Relaxed structures: PtGe

In PtGe, every Pt atom was replaced by Co, Ni, Zr or Pd. Each began in the structure of PtGe, and the atoms and the lattice relaxed within its symmetry.

NiGe (Pnma), held on the lattice of PtGe, relaxed in PBEsol (VASP):
{"group": "Pnma", "cell": {"a": 5.739, "b": 3.715, "c": 6.065}, "sites": [["Ge", "4c", 0.2027, 0.25, 0.4098], ["Ni", "4c", 0.0051, 0.75, 0.1993]]}
